Computed properties of TaCoSi (P-42m)

TaCoSi was derived from TaCoSi (Pnma) by relaxing it anew from a structure of space group F-43m, then rearranging the Si and Ta atoms into a pattern of space group P-42m.

Method
r2SCAN: meta-GGA DFT (VASP), gave the structure
PBEsol: plane-wave DFT (VASP), relaxed for itself
PET-OMat-S: machine-learned potential, relaxed for itself

Computing times, on virtual CPUs of a shared AMD EPYC server
Method | k-points | One run
r2SCAN (VASP) | 5×5×5 | 4.5 min on 1 CPU
PBEsol (VASP) | 5×5×5 | 80 s on 1 CPU
TASK (VASP) | 5×5×5 | 3.5 min on 1 CPU
r2SCAN+rVV10 (VASP) | 5×5×5 | 3.8 min on 2 CPUs
PET-OMat-S | n/a | under 1 s on 1 CPU
One run is the wall time to compute the 12-atom cell from scratch, at fixed geometry with those k-points, plus any analysis of its bands, orbitals and charges, which differs between methods.

The properties listed below are for a state with no moment on Co. Optical values are for the mean permittivity over polarisations, from direct transitions, broadened by 0.1 eV or more, and lack excitons, local fields and phonons. They have a k-mesh of their own (8×8×8), which can leave them a few per cent off. Free electrons have Gaussian fillings of 0.2 eV here, and an assumed damping of 0.1 eV. In tests on known metals, the reflectance of orange or red light was typically 5 points off, but up to 30 in coloured ones such as copper and gold. In tests on known crystals, the index and extinction at 193 nm were typically 0.1 off, and at times 0.6.

Structure
data_TaCoSi
_symmetry_space_group_name_H-M 'P-42m'
_symmetry_Int_Tables_number 111
_cell_length_a 5.692
_cell_length_b 5.692
_cell_length_c 5.559
_cell_angle_alpha 90
_cell_angle_beta 90
_cell_angle_gamma 90
loop_
_atom_site_label
_atom_site_fract_x
_atom_site_fract_y
_atom_site_fract_z
Si1 0.5 0.5 0.5
Si2 0 0.5 0
Ta1 0 0 0.5
Co1 0.2491 0.7509 0.248
Si3 0 0 0
Ta2 0 0.5 0.5
Ta3 0.5 0.5 0

Properties
Formation energy (eV/atom): r2SCAN gives −0.256, PBEsol gives −0.345, PET-OMat-S gives −0.298
Volume per atom (Å³): r2SCAN gives 15.01, PBEsol gives 14.83, PET-OMat-S gives 15.23
Reflectance at 589 nm (%): r2SCAN gives 47.6, PBEsol gives 49.5
Refractive index at 589 nm: r2SCAN gives 4.71, PBEsol gives 4.88
Extinction coefficient at 193 nm: r2SCAN gives 2.91, PBEsol gives 2.89
Bulk modulus (GPa): PET-OMat-S gives 181

It has no band gap in r2SCAN, and the states at the Fermi level are mainly Co d and Ta d.

Stability
At 0 K, PET-OMat-S finds no imaginary vibration at the zone centre. In r2SCAN another ordering, of space group F-43m, lies 366 meV/atom lower.